Relaxed structures: Re

Biaxial strain was applied to pure Re in the (0001) plane. Positive strain is tensile. The atoms and the rest of the lattice relaxed, so that the only stress is the imposed one.

Re (P63/mmc), -0.75% biaxial strain in the (0001) plane, relaxed in PBEsol (VASP):
{"group": "P6_3/mmc", "cell": {"a": 2.73, "c": 4.464}, "sites": [["Re", "2c", "1/3", "2/3", 0.25]]}

Re (P63/mmc), -0.75% biaxial strain in the (0001) plane, relaxed in LDA (Quantum ESPRESSO):
{"group": "P6_3/mmc", "cell": {"a": 2.715, "c": 4.432}, "sites": [["Re", "2c", "1/3", "2/3", 0.25]]}

Re (P63/mmc), +0.75% biaxial strain in the (0001) plane, relaxed in PBEsol (VASP):
{"group": "P6_3/mmc", "cell": {"a": 2.772, "c": 4.418}, "sites": [["Re", "2c", "1/3", "2/3", 0.25]]}

Re (P63/mmc), +0.75% biaxial strain in the (0001) plane, relaxed in LDA (Quantum ESPRESSO):
{"group": "P6_3/mmc", "cell": {"a": 2.756, "c": 4.387}, "sites": [["Re", "2c", "1/3", "2/3", 0.25]]}

Re (P63/mmc), +1.5% biaxial strain in the (0001) plane, relaxed in PBEsol (VASP):
{"group": "P6_3/mmc", "cell": {"a": 2.792, "c": 4.393}, "sites": [["Re", "2c", "1/3", "2/3", 0.25]]}

Re (P63/mmc), +1.5% biaxial strain in the (0001) plane, relaxed in LDA (Quantum ESPRESSO):
{"group": "P6_3/mmc", "cell": {"a": 2.776, "c": 4.364}, "sites": [["Re", "2c", "1/3", "2/3", 0.25]]}

Re (P63/mmc), +1.5% biaxial strain in the (0001) plane, relaxed in r2SCAN (VASP):
{"group": "P6_3/mmc", "cell": {"a": 2.8, "c": 4.413}, "sites": [["Re", "2c", "1/3", "2/3", 0.25]]}

Re (P63/mmc), +1.5% biaxial strain in the (0001) plane, other dimensions held, relaxed in PBEsol (VASP):
{"group": "P6_3/mmc", "cell": {"a": 2.792, "c": 4.442}, "sites": [["Re", "2c", "1/3", "2/3", 0.25]]}

Re (P63/mmc), +1.5% biaxial strain in the (0001) plane, other dimensions held, relaxed in LDA (Quantum ESPRESSO):
{"group": "P6_3/mmc", "cell": {"a": 2.776, "c": 4.41}, "sites": [["Re", "2c", "1/3", "2/3", 0.25]]}
